Relaxed structures from a DFT study of interstitial Pd in TiO2 (I41/amd)

They can include metastable forms and reference structures, such as a clean host or a free molecule. Learned potentials proposed many of the starting structures, and made any amorphous part.

A periodic cell (O48PdTi24, charge +2), relaxed in r2SCAN:
73
Lattice="0 0 9.58 -7.5551 7.5551 0 -9.4438 -1.8888 4.79" pbc="T T T"
Ti -3.741 2.877 1.194
Ti -7.451 6.723 1.198
O -9.446 6.711 1.46
O -5.63 2.798 1.606
O -7.57 2.815 3.152
O -3.771 2.86 3.187
O -11.316 6.626 3.151
O -7.572 6.617 3.152
Ti -5.674 -0.941 3.6
Ti -9.444 2.812 3.608
Ti -5.657 2.826 3.599
Ti -9.448 6.615 3.614
O -9.465 0.946 3.978
O -5.663 0.943 3.993
O -1.87 0.941 3.984
O -13.183 4.726 3.998
O -9.435 4.721 4.01
O -5.697 4.716 3.996
O -9.383 -0.901 5.572
O -5.663 -0.937 5.575
O -13.234 2.848 5.576
O -9.451 2.837 5.556
O -5.686 2.83 5.573
O -9.459 6.608 5.559
Ti -5.668 0.945 5.984
Ti -1.905 0.925 5.989
Ti -9.427 0.968 5.996
Ti -13.199 4.743 5.974
Ti -9.448 4.72 5.988
Ti -5.695 4.704 5.97
O -11.322 0.937 6.392
O -3.785 0.941 6.394
O -7.553 0.97 6.394
O -11.334 4.735 6.409
O -7.56 4.728 6.411
O -15.074 4.778 6.397
O -5.665 0.94 7.973
O -1.892 0.903 7.971
O -9.438 0.972 7.972
O -13.22 4.707 7.99
O -9.443 4.711 7.953
O -5.668 4.737 7.99
Ti -11.329 0.937 8.368
Ti -7.547 0.936 8.367
Ti -3.777 0.958 8.362
Ti -15.109 4.717 8.39
Ti -11.349 4.724 8.362
Ti -7.539 4.72 8.362
O -7.578 -0.952 8.781
O -11.335 2.846 8.815
O -7.537 2.848 8.814
O -3.744 2.841 8.779
O -11.349 6.596 8.814
O -7.564 6.596 8.818
O -11.396 0.908 10.364
O -7.522 0.908 10.363
O -3.82 0.988 10.362
O -15.113 4.713 10.366
O -11.431 4.724 10.498
O -7.457 4.727 10.506
Ti -7.593 -0.983 10.773
Ti -11.446 2.729 10.771
Ti -7.443 2.717 10.775
Pd -9.45 4.73 10.77
Ti -11.45 6.736 10.77
O -9.448 2.74 11.036
O -9.459 -0.925 11.18
O -5.707 -0.901 11.187
O -13.266 2.788 11.184
O -11.317 2.837 12.727
O -7.562 -0.982 12.766
Ti -9.447 -0.946 13.155
Ti -13.227 2.838 13.179

A periodic cell (O48PdTi24, charge +4), relaxed in r2SCAN:
73
Lattice="0 0 9.58 -7.5551 7.5551 0 -9.4438 -1.8888 4.79" pbc="T T T"
Ti -3.799 2.873 1.191
Ti -7.402 6.737 1.308
O -5.685 2.997 1.587
O -9.465 6.797 1.594
O -3.79 2.767 3.145
O -7.549 2.836 3.182
O -7.566 6.639 3.191
O -11.377 6.671 3.201
Ti -5.784 -0.919 3.638
Ti -9.41 2.834 3.573
Ti -5.66 2.834 3.578
Ti -9.494 6.64 3.647
O -5.733 0.949 3.983
O -1.882 0.948 4.004
O -9.443 0.954 3.999
O -13.156 4.736 3.992
O -9.436 4.737 3.984
O -5.6 4.733 3.985
O -9.323 -0.93 5.574
O -5.752 -0.941 5.573
O -13.156 2.838 5.556
O -9.466 2.842 5.566
O -5.605 2.842 5.575
O -9.461 6.608 5.583
Ti -13.207 4.731 5.908
Ti -9.403 4.706 5.922
Ti -5.559 4.712 5.92
Ti -9.442 0.989 6.016
Ti -5.685 0.958 5.98
Ti -1.935 0.957 5.996
O -11.333 0.893 6.373
O -3.795 0.95 6.381
O -7.55 1.031 6.418
O -15.079 4.595 6.379
O -11.337 4.712 6.373
O -7.521 4.671 6.361
O -5.656 0.793 7.972
O -9.451 1.002 7.983
O -1.918 0.984 7.981
O -9.434 4.547 7.969
O -5.594 4.798 7.959
O -13.264 4.856 7.976
Ti -7.367 4.598 8.243
Ti -11.341 0.913 8.34
Ti -11.501 4.605 8.254
Ti -7.542 0.918 8.373
Ti -3.802 1.017 8.359
Ti -15.137 4.728 8.438
O -3.802 2.846 8.747
O -7.627 -0.935 8.796
O -11.455 2.828 8.781
O -7.402 2.827 8.8
O -11.089 6.553 8.796
O -7.81 6.556 8.79
Pd -9.45 5.67 9.572
O -3.941 0.964 10.341
O -7.809 4.791 10.343
O -11.346 0.947 10.359
O -7.542 0.945 10.394
O -15.187 4.72 10.359
O -11.091 4.791 10.355
Ti -7.663 -0.957 10.769
Ti -11.286 2.763 10.763
Ti -7.542 2.773 10.784
Ti -11.532 6.747 10.899
O -5.748 -1.009 11.179
O -9.488 -0.903 11.195
O -9.424 2.807 11.166
O -13.164 2.967 11.153
O -11.298 2.804 12.739
O -7.622 -1.064 12.777
Ti -9.5 -0.862 13.171
Ti -13.123 2.855 13.162

A periodic cell (O48PdTi24), relaxed in r2SCAN:
73
Lattice="0 0 9.58 -7.5551 7.5551 0 -9.4438 -1.8888 4.79" pbc="T T T"
Ti -3.773 2.845 1.18
Ti -7.532 6.67 1.199
O -5.652 2.79 1.608
O -9.443 6.974 1.65
O -3.77 2.838 3.169
O -7.553 2.862 3.174
O -7.55 6.538 3.168
O -11.333 6.557 3.172
Ti -5.671 -0.951 3.58
Ti -9.45 2.817 3.579
Ti -5.659 2.831 3.583
Ti -9.437 6.639 3.579
O -9.454 0.934 3.993
O -5.659 0.939 3.98
O -1.856 0.953 4.005
O -13.238 4.72 3.992
O -9.437 4.72 3.972
O -5.643 4.714 3.989
O -9.346 -0.925 5.551
O -5.677 -0.94 5.563
O -13.252 2.832 5.579
O -9.463 2.824 5.56
O -5.675 2.822 5.566
O -9.448 6.616 5.569
Ti -9.453 4.722 5.939
Ti -5.662 0.936 5.97
Ti -1.891 0.928 5.984
Ti -9.434 0.952 5.976
Ti -13.218 4.727 5.976
Ti -5.691 4.701 5.973
O -11.332 0.907 6.374
O -3.785 0.923 6.383
O -7.551 0.974 6.382
O -11.344 4.74 6.367
O -7.552 4.726 6.366
O -15.095 4.79 6.399
O -9.448 4.688 7.867
O -9.444 0.933 7.963
O -5.668 0.931 7.956
O -1.889 0.946 7.965
O -13.214 4.699 7.961
O -5.68 4.715 7.963
Ti -11.332 0.941 8.358
Ti -7.552 0.94 8.357
Ti -3.782 0.94 8.36
Ti -15.094 4.713 8.367
Ti -11.322 4.716 8.371
Ti -7.575 4.726 8.373
O -7.578 -0.96 8.768
O -11.296 2.824 8.793
O -7.578 2.821 8.791
O -3.754 2.84 8.772
O -11.294 6.609 8.779
O -7.603 6.609 8.777
O -11.451 0.916 10.348
O -7.464 0.909 10.338
O -3.869 0.964 10.333
O -15.096 4.712 10.364
O -11.517 4.722 10.384
O -7.36 4.723 10.385
Pd -9.431 4.687 10.592
Ti -7.555 -0.978 10.757
Ti -11.382 2.746 10.786
Ti -7.515 2.741 10.777
Ti -11.36 6.673 10.774
O -9.444 -0.9 11.163
O -5.676 -0.908 11.184
O -9.447 2.49 11.209
O -13.245 2.782 11.189
O -7.56 -0.976 12.746
O -11.342 2.881 12.751
Ti -9.44 -0.938 13.153
Ti -13.248 2.836 13.162

A periodic cell (O48PdTi24, charge +1, atomic moments summing to 1 μB), relaxed in r2SCAN:
73
Lattice="0 0 9.58 -7.5551 7.5551 0 -9.4438 -1.8888 4.79" pbc="T T T"
Ti -3.755 2.853 1.184
Ti -7.469 6.69 1.183
O -9.441 6.815 1.546
O -5.638 2.775 1.605
O -7.557 6.571 3.148
O -7.56 2.839 3.155
O -3.769 2.851 3.176
O -11.33 6.583 3.152
Ti -5.679 -0.948 3.588
Ti -9.446 2.818 3.579
Ti -5.658 2.825 3.586
Ti -9.444 6.619 3.578
O -9.459 0.943 3.979
O -5.661 0.939 3.984
O -1.866 0.937 3.978
O -13.208 4.719 3.989
O -9.434 4.716 4.008
O -5.671 4.713 3.985
O -9.369 -0.915 5.554
O -5.664 -0.942 5.563
O -13.248 2.835 5.573
O -9.456 2.829 5.557
O -5.688 2.822 5.564
O -9.454 6.607 5.556
Ti -5.665 0.938 5.972
Ti -1.901 0.917 5.975
Ti -9.43 0.963 5.98
Ti -13.2 4.729 5.968
Ti -9.446 4.719 5.974
Ti -5.692 4.699 5.964
O -11.328 0.919 6.376
O -3.785 0.933 6.382
O -7.551 0.966 6.382
O -11.335 4.733 6.388
O -7.555 4.727 6.387
O -15.077 4.799 6.392
O -9.445 4.703 7.934
O -9.44 0.941 7.96
O -5.667 0.933 7.961
O -1.892 0.924 7.956
O -13.219 4.694 7.966
O -5.67 4.727 7.966
Ti -11.327 0.931 8.357
Ti -7.552 0.934 8.357
Ti -3.779 0.946 8.357
Ti -15.101 4.713 8.376
Ti -11.345 4.715 8.367
Ti -7.545 4.722 8.367
O -7.577 -0.958 8.77
O -11.296 2.829 8.794
O -7.568 2.831 8.792
O -3.746 2.837 8.773
O -11.312 6.601 8.793
O -7.592 6.605 8.793
O -11.419 0.906 10.343
O -7.497 0.911 10.343
O -3.843 0.969 10.342
O -15.097 4.711 10.36
O -11.541 4.714 10.4
O -7.355 4.72 10.402
Ti -7.58 -0.976 10.757
Ti -11.42 2.742 10.763
Ti -7.471 2.74 10.763
Pd -9.446 4.719 10.755
Ti -11.421 6.694 10.764
O -9.446 2.624 11.123
O -9.451 -0.915 11.163
O -5.697 -0.888 11.183
O -13.257 2.759 11.181
O -11.333 2.86 12.729
O -7.565 -0.985 12.752
Ti -9.448 -0.936 13.149
Ti -13.234 2.831 13.166

A periodic cell (O48PdTi24, charge +3, atomic moments summing to 0.9 μB), relaxed in r2SCAN:
73
Lattice="0 0 9.58 -7.5551 7.5551 0 -9.4438 -1.8888 4.79" pbc="T T T"
Ti -3.715 2.873 1.2
Ti -7.403 6.722 1.201
O -9.452 6.602 1.455
O -5.608 2.787 1.608
O -7.576 2.801 3.142
O -11.316 6.634 3.142
O -7.587 6.627 3.139
O -3.767 2.864 3.199
Ti -5.692 -0.936 3.615
Ti -5.648 2.824 3.611
Ti -9.437 2.803 3.656
Ti -9.46 6.642 3.663
O -9.458 0.934 3.993
O -5.66 0.945 4.001
O -1.875 0.956 3.996
O -13.175 4.726 3.994
O -9.435 4.722 4.002
O -5.705 4.719 3.991
O -9.437 -0.916 5.593
O -5.662 -0.937 5.579
O -13.226 2.844 5.577
O -9.442 2.838 5.568
O -5.696 2.83 5.577
O -9.468 6.612 5.572
Ti -5.667 0.945 5.993
Ti -1.911 0.936 6.01
Ti -9.42 0.955 6.009
Ti -13.189 4.741 5.959
Ti -9.443 4.721 5.989
Ti -5.702 4.701 5.957
O -11.314 0.959 6.402
O -7.553 0.95 6.397
O -3.784 0.966 6.397
O -11.333 4.735 6.393
O -7.559 4.74 6.393
O -15.064 4.763 6.391
O -5.665 0.936 7.981
O -1.898 0.894 7.977
O -9.435 0.981 7.976
O -13.238 4.708 7.979
O -9.445 4.709 7.96
O -5.654 4.733 7.977
Ti -11.385 4.731 8.327
Ti -7.509 4.72 8.33
Ti -7.548 0.939 8.371
Ti -11.324 0.954 8.373
Ti -3.782 0.956 8.37
Ti -15.118 4.723 8.402
O -7.58 -0.948 8.788
O -3.746 2.84 8.788
O -11.345 2.855 8.819
O -7.512 2.85 8.813
O -11.367 6.595 8.816
O -7.549 6.591 8.822
O -11.341 0.918 10.379
O -7.573 0.912 10.372
O -3.761 0.978 10.373
O -15.116 4.712 10.365
O -11.433 4.727 10.473
O -7.461 4.718 10.474
Pd -9.444 4.719 10.599
Ti -7.618 -0.986 10.775
Ti -11.489 2.722 10.774
Ti -7.388 2.703 10.775
Ti -11.505 6.744 10.778
O -9.438 2.84 11.029
O -9.463 -0.942 11.193
O -5.726 -0.888 11.188
O -13.271 2.795 11.179
O -11.307 2.823 12.716
O -7.568 -0.984 12.777
Ti -9.454 -0.951 13.165
Ti -13.219 2.833 13.193

A periodic cell (O48PdTi24, charge +3, atomic moments summing to 0.9 μB), relaxed in r2SCAN:
73
Lattice="0 0 9.58 -7.5551 7.5551 0 -9.4438 -1.8888 4.79" pbc="T T T"
Ti -3.757 2.813 1.199
Ti -7.522 6.65 1.232
O -9.409 6.637 1.61
O -5.643 2.852 1.669
O -3.681 2.868 3.218
O -11.254 6.587 3.192
O -7.508 6.609 3.197
O -7.523 2.911 3.36
Ti -9.553 2.984 3.612
Ti -5.491 2.958 3.611
Ti -13.043 6.453 3.609
Ti -9.367 6.662 3.607
Pd -7.53 0.942 3.721
O -9.507 0.946 3.864
O -5.547 0.934 3.859
O -1.817 0.969 4.015
O -13.166 4.66 4.014
O -9.437 4.777 4.019
O -5.594 4.762 4.015
O -9.47 -0.937 5.549
O -5.554 -0.955 5.554
O -13.212 2.808 5.601
O -9.49 2.833 5.559
O -5.591 2.81 5.553
O -9.4 6.624 5.6
O -7.526 0.932 5.975
Ti -5.596 0.913 5.999
Ti -9.467 0.965 5.995
Ti -1.856 0.957 5.992
Ti -13.177 4.687 6.017
Ti -5.638 4.674 6.023
Ti -9.425 4.75 6.022
O -11.308 0.917 6.41
O -3.744 0.962 6.404
O -11.301 4.721 6.415
O -7.534 4.659 6.414
O -15.067 4.796 6.416
O -9.309 0.94 7.912
O -5.743 0.934 7.911
O -1.927 0.903 8.002
O -13.187 4.691 7.992
O -9.419 4.726 7.995
O -5.652 4.7 7.988
Ti -3.798 0.917 8.393
Ti -11.248 0.966 8.402
Ti -15.058 4.736 8.376
Ti -11.305 4.716 8.395
Ti -7.55 4.701 8.373
Ti -7.528 0.941 8.595
O -11.239 2.828 8.8
O -3.779 2.804 8.806
O -11.35 6.608 8.795
O -7.567 6.562 8.802
O -7.504 -0.957 8.869
O -7.536 2.837 8.867
O -11.243 0.949 10.382
O -3.816 0.929 10.377
O -15.111 4.684 10.423
O -11.313 4.717 10.379
O -7.487 4.75 10.419
O -7.53 0.94 10.469
Ti -7.515 -1.065 10.804
Ti -11.315 2.838 10.78
Ti -7.535 2.947 10.802
Ti -11.287 6.601 10.772
O -9.405 -0.975 11.245
O -5.653 -1.001 11.239
O -13.195 2.799 11.191
O -9.396 2.89 11.238
O -11.347 2.845 12.774
O -7.531 -1.034 12.941
Ti -9.557 -1.08 13.184
Ti -13.234 2.777 13.182

A periodic cell (O48PdTi24, charge +3, atomic moments summing to 0.9 μB), relaxed in r2SCAN:
73
Lattice="0 0 9.58 -7.5551 7.5551 0 -9.4438 -1.8888 4.79" pbc="T T T"
Ti -3.787 2.851 1.192
Ti -7.402 6.73 1.282
O -5.683 2.959 1.585
O -9.471 6.759 1.62
O -7.552 2.833 3.176
O -3.787 2.78 3.157
O -11.378 6.643 3.209
O -7.556 6.627 3.192
Ti -5.763 -0.92 3.639
Ti -9.414 2.818 3.576
Ti -5.66 2.83 3.574
Ti -9.483 6.631 3.642
O -1.882 0.945 3.997
O -9.444 0.954 4.003
O -5.711 0.952 3.99
O -13.194 4.726 3.985
O -9.435 4.734 3.985
O -5.617 4.73 3.982
O -9.382 -0.925 5.583
O -5.725 -0.94 5.574
O -13.18 2.831 5.558
O -9.461 2.845 5.57
O -5.634 2.837 5.569
O -9.464 6.611 5.582
Ti -13.201 4.721 5.906
Ti -9.415 4.715 5.925
Ti -5.58 4.71 5.918
Ti -9.449 0.985 6
Ti -5.684 0.958 5.985
Ti -1.928 0.972 5.991
O -11.337 0.913 6.379
O -7.555 1.008 6.407
O -3.792 0.956 6.387
O -15.076 4.649 6.381
O -11.342 4.717 6.371
O -7.52 4.703 6.353
O -9.427 4.584 7.946
O -5.66 0.831 7.975
O -1.907 0.94 7.977
O -9.449 0.99 7.979
O -5.591 4.738 7.951
O -13.266 4.807 7.966
Ti -7.372 4.637 8.248
Ti -11.498 4.613 8.282
Ti -11.337 0.916 8.36
Ti -7.554 0.942 8.371
Ti -3.797 0.978 8.365
Ti -15.139 4.737 8.442
O -7.608 -0.927 8.792
O -11.407 2.826 8.773
O -7.433 2.842 8.788
O -3.767 2.827 8.763
O -11.145 6.557 8.802
O -7.59 6.596 8.767
Pd -9.449 5.673 9.573
O -7.754 4.787 10.339
O -11.342 0.947 10.356
O -7.577 0.964 10.379
O -3.908 0.95 10.354
O -15.147 4.731 10.363
O -11.309 4.75 10.376
Ti -7.649 -0.926 10.765
Ti -11.31 2.814 10.771
Ti -7.548 2.812 10.779
Ti -11.524 6.71 10.894
O -9.48 -0.915 11.186
O -5.751 -0.946 11.186
O -9.438 2.849 11.169
O -13.187 2.887 11.161
O -11.306 2.816 12.748
O -7.602 -0.987 12.768
Ti -9.478 -0.913 13.165
Ti -13.137 2.828 13.164

A periodic cell (O48PdTi24), relaxed in r2SCAN:
73
Lattice="0 0 9.58 -7.5551 7.5551 0 -9.4438 -1.8888 4.79" pbc="T T T"
Ti -3.767 2.848 1.195
Ti -7.495 6.667 1.193
O -5.646 2.767 1.619
O -9.442 6.874 1.61
O -7.551 2.871 3.176
O -3.769 2.855 3.184
O -11.338 6.567 3.175
O -7.547 6.554 3.172
Ti -5.671 -0.945 3.596
Ti -9.449 2.833 3.582
Ti -5.662 2.833 3.596
Ti -9.44 6.611 3.581
O -9.451 0.948 3.996
O -5.663 0.946 3.994
O -1.868 0.944 3.997
O -13.233 4.725 4
O -9.432 4.723 4.037
O -5.648 4.721 4
O -9.372 -0.919 5.562
O -5.661 -0.934 5.574
O -13.262 2.837 5.588
O -9.459 2.828 5.581
O -5.689 2.828 5.575
O -9.453 6.62 5.578
Ti -5.666 0.945 5.983
Ti -1.897 0.932 5.98
Ti -9.434 0.963 5.986
Ti -13.209 4.733 5.985
Ti -9.453 4.725 5.983
Ti -5.69 4.712 5.983
O -11.333 0.919 6.383
O -3.786 0.941 6.394
O -7.551 0.966 6.392
O -11.341 4.736 6.385
O -7.552 4.733 6.387
O -15.088 4.823 6.407
O -9.447 4.709 7.931
O -9.442 0.926 7.97
O -5.668 0.941 7.972
O -1.892 0.956 7.969
O -13.223 4.696 7.963
O -5.669 4.733 7.968
Ti -11.329 0.93 8.371
Ti -7.555 0.943 8.371
Ti -3.777 0.949 8.37
Ti -15.101 4.721 8.387
Ti -11.339 4.715 8.386
Ti -7.554 4.73 8.383
O -7.571 -0.952 8.785
O -11.278 2.826 8.795
O -7.589 2.83 8.79
O -3.754 2.844 8.786
O -11.294 6.615 8.791
O -7.612 6.618 8.789
O -7.493 0.925 10.35
O -11.426 0.92 10.351
O -3.843 0.965 10.35
O -15.088 4.722 10.377
O -11.604 4.719 10.352
O -7.286 4.726 10.355
Ti -7.567 -0.955 10.772
Ti -11.396 2.774 10.774
Ti -7.498 2.776 10.774
Pd -9.441 4.719 10.786
Ti -11.39 6.668 10.771
O -9.449 -0.902 11.172
O -5.687 -0.874 11.198
O -9.447 2.571 11.188
O -13.248 2.754 11.196
O -7.565 -0.973 12.761
O -11.341 2.888 12.756
Ti -9.448 -0.929 13.164
Ti -13.236 2.836 13.174

A periodic cell (O96PdTi48, charge +2), relaxed in r2SCAN:
145
Lattice="0 -7.5551 9.58 0 7.5551 9.58 -11.3326 -7.5551 0" pbc="T T T"
O -3.878 -2.834 0.926
Ti -11.217 -8.386 1.199
Ti -7.598 -4.725 1.194
O -1.89 -0.844 1.47
O -5.709 -4.771 1.614
O -7.562 -4.713 3.197
O -3.764 -4.735 3.16
O -3.763 -0.929 3.162
O -0.016 -0.927 3.159
Ti -9.429 -8.491 3.612
Ti -9.45 -4.714 3.603
Ti -5.686 -4.722 3.614
Ti -5.686 -0.939 3.615
Ti -1.89 -0.924 3.635
O -9.451 -6.604 4.001
O -5.659 -6.612 4.002
O -5.649 -2.831 3.995
O -1.887 -2.834 4.015
O -1.888 0.952 3.997
O -9.443 -8.496 5.58
O -9.446 -4.718 5.585
O -5.67 -4.72 5.582
O -1.89 -4.732 5.57
O -5.669 -0.943 5.582
O -1.891 -0.937 5.572
O -1.89 2.836 5.579
Ti -9.444 -10.383 5.984
Ti -9.435 -6.603 5.986
Ti -5.675 -6.613 5.988
Ti -9.419 -2.829 5.98
Ti -5.665 -2.831 5.987
Ti -1.888 -2.836 5.988
Ti -1.889 0.964 5.994
O -7.555 -6.61 6.393
O -3.777 -6.61 6.394
O -11.324 -2.831 6.403
O -7.551 -2.832 6.394
O -3.776 -2.833 6.384
O -0.001 -2.832 6.383
O -3.777 0.944 6.394
O -0.001 0.944 6.392
O -9.45 -10.387 7.97
O -9.443 -6.601 7.972
O -5.666 -6.62 7.973
O -1.889 -6.641 7.975
O -9.433 -2.831 7.981
O -5.658 -2.833 7.972
O -1.888 -2.834 7.963
O -5.666 0.952 7.973
O -1.889 0.973 7.976
O -1.889 4.72 7.954
Ti -11.306 -2.831 8.338
Ti -7.57 -10.391 8.387
Ti -11.327 -6.621 8.359
Ti -7.554 -6.613 8.385
Ti -3.782 -6.601 8.362
Ti -7.538 -2.834 8.387
Ti -3.773 -2.833 8.362
Ti -0.002 -2.832 8.359
Ti -7.554 0.943 8.384
Ti -3.782 0.933 8.362
O -7.572 -8.502 8.791
O -3.792 -8.518 8.817
O -11.318 -4.704 8.814
O -7.537 -4.722 8.791
O -3.76 -4.723 8.774
O -0.015 -4.721 8.773
O -11.32 -0.96 8.815
O -7.536 -0.946 8.791
O -3.759 -0.945 8.775
O -0.015 -0.944 8.773
O -3.792 2.849 8.816
O -11.279 -14.125 10.361
O -7.545 -10.39 10.372
O -11.278 -6.649 10.361
O -7.556 -6.612 10.367
O -3.834 -6.572 10.364
O -7.568 -2.833 10.373
O -3.775 -2.833 10.358
O -0.004 -2.832 10.356
O -7.556 0.944 10.367
O -3.834 0.905 10.364
O -11.234 -2.831 10.505
Ti -7.598 -8.5 10.774
Ti -3.897 -8.388 10.781
Ti -11.215 -4.833 10.777
Ti -7.513 -4.724 10.773
Ti -3.772 -4.691 10.775
Ti -0.006 -4.691 10.775
Ti -3.773 -0.974 10.778
Ti -0.005 -0.975 10.775
Ti -7.514 -0.943 10.773
Ti -3.898 2.722 10.78
Pd -1.89 4.722 10.776
O -1.89 2.733 11.048
O -9.454 -12.257 11.19
O -9.453 -8.517 11.19
O -5.708 -8.451 11.194
O -9.404 -4.77 11.192
O -5.658 -4.703 11.189
O -1.889 -4.732 11.176
O -5.659 -0.963 11.189
O -9.405 -0.893 11.193
O -1.889 -0.936 11.177
O -0.016 2.82 12.738
O -7.562 -8.505 12.777
O -7.551 -4.713 12.776
O -3.774 -4.712 12.759
O -0.005 -4.712 12.76
O -7.551 -0.95 12.776
O -3.774 -0.955 12.761
O -0.004 -0.954 12.76
Ti -9.449 -8.498 13.183
Ti -9.428 -4.719 13.191
Ti -5.663 -4.718 13.181
Ti -1.889 -4.716 13.169
Ti -1.889 -0.957 13.169
Ti -5.664 -0.946 13.182
Ti -1.89 2.806 13.212
O -9.452 -10.385 13.587
O -9.451 -6.609 13.58
O -5.66 -6.606 13.582
O -9.462 -2.829 13.572
O -5.659 -2.832 13.586
O -1.888 -2.835 13.577
O -1.889 0.934 13.574
O -9.445 -8.495 15.165
O -9.442 -4.717 15.159
O -5.666 -4.72 15.164
O -5.667 -0.943 15.164
O -1.889 -0.95 15.158
Ti -9.436 -6.609 15.566
Ti -5.675 -6.604 15.569
Ti -5.692 -2.831 15.56
Ti -1.889 -2.835 15.563
Ti -1.89 0.922 15.573
O -7.555 -6.608 15.973
O -7.56 -2.832 15.973
O -3.786 -2.832 15.984
O -0.001 0.948 15.97
O -9.444 -6.62 17.552
O -5.676 -2.835 17.561
Ti -11.327 -6.599 17.938
Ti -3.804 -2.834 17.92
O -7.574 -4.723 18.371

A periodic cell (O96PdTi48, charge +4), relaxed in r2SCAN:
145
Lattice="0 -7.5551 9.58 0 7.5551 9.58 -11.3326 -7.5551 0" pbc="T T T"
O -3.528 -2.764 0.793
Ti -7.541 -4.719 1.191
Ti -11.154 -8.376 1.342
O -5.64 -4.615 1.587
O -1.887 -0.771 1.601
O -11.309 -8.452 3.214
O -7.535 -4.742 3.176
O -3.768 -4.738 3.18
O -3.8 -0.896 3.211
Ti -9.422 -4.737 3.583
Ti -5.664 -4.722 3.591
Ti -9.361 -8.501 3.667
Ti -5.752 -0.948 3.664
Ti -1.893 -0.935 3.671
O -9.424 -6.611 4
O -5.645 -6.608 3.998
O -5.655 -2.835 4.005
O -1.886 -2.825 3.974
O -1.885 0.948 4.005
O -9.416 -8.497 5.595
O -9.427 -4.722 5.58
O -5.649 -4.729 5.581
O -1.886 -4.719 5.569
O -5.694 -0.945 5.592
O -1.893 -0.938 5.58
O -1.892 2.827 5.579
Ti -9.357 -2.831 5.914
Ti -9.472 -10.405 5.975
Ti -9.425 -6.594 5.995
Ti -5.667 -6.615 5.984
Ti -5.638 -2.857 5.973
Ti -1.889 -2.854 5.974
Ti -1.889 0.97 6.011
O -11.327 -6.614 6.399
O -7.537 -6.592 6.403
O -3.772 -6.595 6.398
O -11.309 -2.883 6.368
O -7.528 -2.85 6.388
O -3.766 -2.823 6.389
O -0.013 -2.818 6.39
O -3.784 0.94 6.4
O -9.477 -10.393 7.973
O -5.642 -6.726 7.992
O -9.433 -6.625 7.973
O -1.889 -6.576 7.983
O -9.383 -2.757 7.977
O -5.636 -2.833 7.972
O -1.89 -2.842 7.966
O -5.677 0.93 7.973
O -1.888 1.004 7.989
O -1.889 4.546 7.98
Ti -11.154 -2.961 8.24
Ti -7.644 -10.389 8.398
Ti -11.317 -6.64 8.362
Ti -7.546 -6.615 8.387
Ti -3.774 -6.539 8.356
Ti -0.012 -6.541 8.359
Ti -7.47 -2.833 8.398
Ti -3.756 -2.817 8.375
Ti -0.025 -2.82 8.376
Ti -7.566 0.939 8.388
Ti -3.794 0.917 8.361
O -3.529 -8.569 8.787
O -7.609 -8.501 8.797
O -11.221 -4.727 8.804
O -7.535 -4.725 8.78
O -3.778 -4.719 8.78
O -0.003 -4.72 8.783
O -7.505 -0.945 8.797
O -3.76 -0.94 8.793
O -0.019 -0.942 8.793
O -3.89 2.831 8.806
O -0.248 6.54 8.789
Pd -1.888 5.665 9.58
O -11.218 -14.165 10.356
O -7.606 -10.388 10.364
O -11.33 -6.615 10.379
O -7.572 -6.609 10.379
O -3.886 -6.608 10.353
O -7.501 -2.832 10.363
O -3.757 -2.837 10.368
O -0.018 -2.838 10.369
O -7.539 0.946 10.379
O -3.773 0.941 10.379
O -0.247 4.79 10.371
Ti -11.314 -12.251 10.801
Ti -7.641 -8.499 10.761
Ti -7.56 -4.72 10.772
Ti -3.789 -4.695 10.798
Ti -3.755 -0.958 10.787
Ti -0.022 -0.96 10.787
Ti -7.471 -0.943 10.764
Ti -3.764 2.763 10.802
Ti -0.001 2.762 10.801
Ti -3.955 -8.373 10.918
O -9.432 -12.265 11.187
O -5.726 -8.576 11.182
O -9.474 -8.5 11.188
O -1.887 -4.785 11.174
O -5.674 -4.71 11.186
O -9.465 -4.609 11.168
O -9.384 -1.024 11.185
O -5.635 -0.941 11.187
O -1.888 -0.938 11.195
O -1.886 2.796 11.177
O -11.325 -12.274 12.762
O -7.58 -8.486 12.772
O -7.572 -4.742 12.757
O -3.781 -4.72 12.76
O -3.765 -0.963 12.771
O -0.01 -0.959 12.771
O -7.528 -0.931 12.772
O -0.003 2.815 12.76
Ti -9.469 -8.48 13.186
Ti -9.442 -4.719 13.176
Ti -5.684 -4.739 13.163
Ti -1.888 -4.75 13.152
Ti -5.64 -0.929 13.184
Ti -1.887 -0.931 13.185
Ti -1.885 2.827 13.175
O -9.413 -10.391 13.566
O -9.46 -6.606 13.577
O -5.683 -6.612 13.579
O -9.452 -2.833 13.588
O -5.694 -2.837 13.567
O -1.885 -2.843 13.582
O -1.889 0.936 13.59
O -9.454 -8.5 15.154
O -9.464 -4.726 15.162
O -5.686 -4.724 15.16
O -1.891 -0.957 15.186
O -5.659 -0.947 15.153
Ti -5.751 -2.834 15.496
Ti -1.886 -2.844 15.494
Ti -9.445 -6.612 15.566
Ti -5.687 -6.598 15.576
Ti -1.888 0.944 15.564
O -3.803 -2.882 15.95
O -7.574 -6.594 15.982
O -7.584 -2.848 15.969
O -0.007 0.958 15.98
O -9.468 -6.717 17.571
O -5.728 -2.755 17.559
Ti -3.958 -2.958 17.821
O -7.571 -4.725 18.36
